Relaxed structures: Ru5Pt7

One point defect at a time was put into Ru5Pt7: Ru vacancy (site 1 of 5); C interstitial. The perfect cell has 36 atoms. Its lattice was held, and the atoms relaxed.

A neutral Ru vacancy (site 1 of 5) in Ru5Pt7 (Cm), 36-atom cell, relaxed in r2SCAN:
35
Lattice="5.8334 -5.7695 -0.0042 -5.8334 -5.7695 0.0042 3.8773 0 -7.7735" pbc="T T T"
Pt 5.685 -9.7 -7.77
Pt 5.685 -1.839 -7.77
Pt 2.013 -9.647 -7.737
Pt 1.95 -5.77 -7.736
Pt 2.013 -1.892 -7.737
Pt 1.916 -7.686 -5.756
Pt 5.782 -7.705 -5.768
Pt 7.77 -5.77 -5.757
Pt 1.916 -3.853 -5.756
Pt 5.782 -3.834 -5.768
Pt 3.88 -9.636 -5.727
Pt -0.064 -5.77 -5.697
Pt 3.879 -5.77 -5.709
Pt 3.88 -1.903 -5.727
Pt 1.916 -9.599 -3.785
Pt 1.917 -5.77 -3.755
Pt 1.916 -1.94 -3.785
Ru -0.085 -7.71 -3.702
Ru 3.944 -7.678 -3.728
Ru -1.918 -5.77 -3.737
Ru 5.756 -5.77 -3.718
Ru 3.944 -3.861 -3.728
Ru -0.085 -3.829 -3.702
Ru 0.042 -9.604 -1.94
Pt -1.962 -7.706 -1.859
Ru 1.82 -7.697 -1.9
Ru -3.998 -5.77 -1.928
Ru 0.046 -5.77 -1.914
Pt 3.948 -5.77 -1.863
Pt -1.962 -3.833 -1.859
Ru 1.82 -3.842 -1.9
Ru 0.042 -1.935 -1.94
Ru 0.009 -7.715 -0.002
Pt 1.915 -5.77 -0.004
Ru 0.009 -3.824 -0.002

A neutral Ru vacancy (site 1 of 5) in Ru5Pt7 (Cm), 36-atom cell, relaxed in PBEsol:
35
Lattice="5.7983 -5.7449 -0.005 -5.7983 -5.7449 0.005 3.8551 0 -7.7303" pbc="T T T"
Pt 5.661 -9.651 -7.723
Pt 1.994 -9.605 -7.695
Ru 3.861 -7.681 -7.724
Pt 1.934 -5.745 -7.694
Pt 5.758 -5.745 -7.731
Ru 3.861 -3.809 -7.724
Pt 1.994 -1.884 -7.695
Pt 5.661 -1.839 -7.723
Pt 3.856 -9.594 -5.699
Pt 1.906 -7.655 -5.723
Pt 5.749 -7.67 -5.732
Pt -0.06 -5.745 -5.668
Pt 3.855 -5.745 -5.683
Pt 7.724 -5.745 -5.725
Pt 1.906 -3.835 -5.723
Pt 5.749 -3.82 -5.732
Pt 3.856 -1.896 -5.699
Pt 1.905 -9.561 -3.76
Pt 1.905 -1.929 -3.76
Ru -0.076 -7.676 -3.691
Ru 3.913 -7.649 -3.716
Ru -1.911 -5.745 -3.72
Pt 1.906 -5.745 -3.733
Ru 5.729 -5.745 -3.708
Ru -0.076 -3.814 -3.691
Ru 3.913 -3.841 -3.716
Ru 0.035 -9.563 -1.922
Pt -1.945 -7.672 -1.852
Ru 1.82 -7.664 -1.884
Ru -3.97 -5.745 -1.908
Ru 0.039 -5.745 -1.898
Pt 3.92 -5.745 -1.862
Pt -1.945 -3.818 -1.852
Ru 1.82 -3.826 -1.884
Ru 0.035 -1.927 -1.922

A neutral C interstitial in Ru5Pt7 (Cm), 36-atom cell, relaxed in r2SCAN:
37
Lattice="5.8334 -5.7695 -0.0042 -5.8334 -5.7695 0.0042 3.8773 0 -7.7735" pbc="T T T"
Pt 2.025 -9.62 -7.745
Pt 7.7 -7.693 -7.722
Pt 2.025 -5.765 -7.745
Ru -1.906 -5.706 -7.734
Ru 3.927 -3.91 -7.738
Pt 3.93 -9.624 -5.707
Pt 1.993 -7.693 -5.735
Pt 5.81 -7.693 -5.734
Pt 0.006 -5.771 -5.72
Pt 3.93 -5.762 -5.707
Pt 7.785 -5.753 -5.705
Pt 1.952 -3.863 -5.701
Pt 5.84 -3.845 -5.724
Pt 3.919 -1.923 -5.627
Pt 1.966 -9.593 -3.772
Pt 1.966 -5.793 -3.772
Pt 1.967 -1.923 -3.756
Ru -0.021 -7.693 -3.717
Ru 3.994 -7.693 -3.747
Ru -1.828 -5.769 -3.718
Ru 5.805 -5.758 -3.728
Ru -0.029 -3.858 -3.724
Ru 4.005 -3.847 -3.722
Ru -3.931 -5.734 -1.951
Ru 1.902 -3.882 -1.955
Ru 0.064 -1.923 -2.029
Ru 0.098 -9.621 -1.929
Pt -1.866 -7.693 -1.893
Ru 1.846 -7.693 -1.924
Ru 0.098 -5.764 -1.929
Pt 3.938 -5.763 -1.897
Pt -1.895 -3.853 -1.893
Pt -3.777 -7.693 -0.017
Ru 0.063 -7.693 -0.012
Pt 1.929 -5.753 -0.004
Pt -3.904 -3.863 0
C 0.02 -1.923 -0.021

A neutral C interstitial in Ru5Pt7 (Cm), 36-atom cell, relaxed in PBEsol:
37
Lattice="5.7983 -5.7449 -0.005 -5.7983 -5.7449 0.005 3.8551 0 -7.7303" pbc="T T T"
Pt 2.009 -9.579 -7.703
Pt 7.655 -7.66 -7.684
Ru -1.896 -5.679 -7.689
Pt 2.009 -5.741 -7.703
Pt 5.774 -5.73 -7.731
Ru 3.902 -3.896 -7.694
Pt -0.024 -3.845 -7.726
C 3.876 -1.915 -7.729
Pt 3.906 -9.581 -5.679
Pt 1.982 -7.66 -5.702
Pt 5.778 -7.66 -5.701
Pt 0.009 -5.746 -5.69
Pt 3.906 -5.739 -5.679
Pt 7.741 -5.729 -5.676
Pt 1.942 -3.845 -5.671
Pt 5.807 -3.829 -5.695
Pt 3.895 -1.915 -5.601
Pt 1.954 -9.555 -3.75
Ru -0.011 -7.66 -3.707
Ru 3.962 -7.66 -3.731
Pt 1.954 -5.765 -3.75
Ru -1.825 -5.743 -3.706
Ru 5.777 -5.735 -3.715
Ru -0.021 -3.84 -3.71
Ru 3.974 -3.831 -3.711
Pt 1.954 -1.915 -3.734
Ru 0.062 -1.915 -2.004
Ru 0.09 -9.579 -1.913
Pt -1.852 -7.66 -1.887
Ru 1.845 -7.66 -1.912
Ru -3.9 -5.712 -1.932
Ru 0.09 -5.741 -1.913
Pt 3.915 -5.738 -1.891
Ru 1.899 -3.863 -1.937
Pt -1.883 -3.837 -1.886
Pt -3.753 -7.66 -0.013
Ru 0.06 -7.66 -0.005
